Crystal record: WFePt2 (I4/mmm)

The starting structure is a calculated one from the Alexandria database (agm003178533).

Method
Structure relaxed by PBEsol in our DFT code. Also run on that structure: the hybrid HSE06 (our DFT code) and r2SCAN (VASP). Relaxed separately: the machine-learned potential MACE-MPA-0.

Computing times, on virtual CPUs of a shared AMD EPYC server
Method | k-points | One run
PBEsol (our DFT code) | 13×13×13 | 70 s on 1 CPU
r2SCAN (VASP) | 13×13×13 | not given
MS-B86bl (VASP) | 13×13×13 | not given
HSE06 (our DFT code) | 12×12×12 | 63 s on 16 CPUs
MACE-MPA-0 | n/a | under 1 s on 1 CPU
PBEsol+DMFT (w2dynamics) | 10×10×10 | not given
One run is the wall time to compute the 4-atom cell from scratch, at fixed geometry with those k-points, plus any analysis of its bands, orbitals and charges, which differs between methods. DMFT's k-points and times are for primitive cells, which can have fewer atoms, and one run covers its bands and all the iterations of its loop.

The Fermi velocity is from interpolated bands, which at times puts it 10 to 20% too low. HSE06 tends to make a metal's bands too wide and its moments too large, so a GGA is often nearer to measurement. The density of states is a broadened average over interpolated bands, and can be 20% or more from the value at the Fermi level itself. Bulk WFePt2 was computed with parallel spins. At its relaxed geometry under PBEsol, the lower of two antiparallel starts ends about 75 meV per magnetic atom higher, and no other order was tried.

Properties
Property | Method and value
Formation energy (eV/atom) | PBEsol gives −0.226, MACE-MPA-0 gives −0.231
Spin moment per atom (μB) | PBEsol gives 0.50, HSE06 gives 0.51, r2SCAN gives 0.56
Volume per atom (Å³) | PBEsol gives 14.04, MACE-MPA-0 gives 14.61
Bulk modulus (GPa) | PBEsol gives 289, MACE-MPA-0 gives 283
Density of states at E_F (states/eV per atom) | PBEsol gives 0.82, HSE06 gives 0.40, r2SCAN gives 0.69
Shear modulus (GPa) | PBEsol gives 142, MACE-MPA-0 gives 140
Debye temperature from elasticity (K) | PBEsol gives 380, MACE-MPA-0 gives 380
Highest phonon at Γ (cm⁻¹) | PBEsol gives 235, MACE-MPA-0 gives 208
Mean Fermi velocity (10⁵ m/s) | PBEsol gives 3.2, r2SCAN gives 3.6

It has no band gap in PBEsol, and the states at the Fermi level are mainly Fe d, W d and Pt d. It has none in HSE06 either. The force field EAM disagrees on the shear modulus, giving 43 GPa. Dynamical mean-field theory (PBEsol+DMFT in w2dynamics; U = 6.6 eV and J = 0.82 eV on Fe d) describes the paramagnet at 600 K. Such results depend on U and J. The paramagnet is a bad metal, in which d electrons of Fe scatter too strongly to form quasiparticles, so it has no mass enhancement. It has unscreened d moments of up to 1.8 μB.

Stability
At 0 K, PBEsol finds no imaginary vibration at the zone centre.

Structure
Tetragonal, I4/mmm (No. 139), with a = 3.773 Å, c = 7.890 Å
Fe 2b (0, 0, 1/2)
W 2a (0, 0, 0)
Pt 4d (0, 1/2, 1/4)